Computed properties of Cu4CoNiSn2 (C2/m)

Cu4CoNiSn2 was built from Cu2NiSn (Cmcm; itself made from Cu3Sn by substitution) by making a 2 + 2 superlattice of Ni and Co (001) planes ({0001} on the underlying hexagonal axes).

Method
PBE: plane-wave DFT (VASP), gave the structure
SevenNet-0: machine-learned potential, relaxed for itself

Computing times, on virtual CPUs of a shared server
Method | k-points | One run
PBE (VASP) | 6×6×4 | 6.1 min on 16 CPUs
SevenNet-0 | n/a | under 1 s on 1 CPU
One run is the wall time to compute the 16-atom cell from scratch, at fixed geometry with those k-points, plus any analysis of its bands, orbitals and charges, which differs between methods.

The density of states is a broadened average over interpolated bands, and can be 20% or more from the value at the Fermi level itself. In a related crystal, the spin moment per atom still moved on a denser k-mesh. Bulk Cu4CoNiSn2 (2 + 2 superlattice) was computed with parallel spins. At its relaxed geometry under PBE, one antiparallel start ends within 15 meV per magnetic atom, so the true order is left open.

Structure
data_Cu4CoNiSn2
_symmetry_space_group_name_H-M 'C2/m'
_symmetry_Int_Tables_number 12
_cell_length_a 9.613
_cell_length_b 5.343
_cell_length_c 8.653
_cell_angle_alpha 90
_cell_angle_beta 90
_cell_angle_gamma 90
loop_
_atom_site_label
_atom_site_fract_x
_atom_site_fract_y
_atom_site_fract_z
Co1 0.8304 0 0.1239
Ni1 0.1653 0 0.3748
Cu1 0.0721 0.2351 0.1252
Cu2 0.0732 0.2371 0.6249
Sn1 0.3262 0 0.1245
Sn2 0.3252 0 0.6259

Properties
Property | Method and value
Formation energy (eV/atom) | PBE gives 0.004, SevenNet-0 gives −0.020
Spin moment per atom (μB) | PBE gives 0.03
Volume per atom (Å³) | PBE gives 13.89, SevenNet-0 gives 13.81
Bulk modulus (GPa) | SevenNet-0 gives 131
Density of states within 0.4 eV of E_F (states/eV per atom) | PBE gives 0.60

It has no band gap in PBE.

Stability
At 0 K, SevenNet-0 finds no imaginary vibration in a supercell of 64 atoms.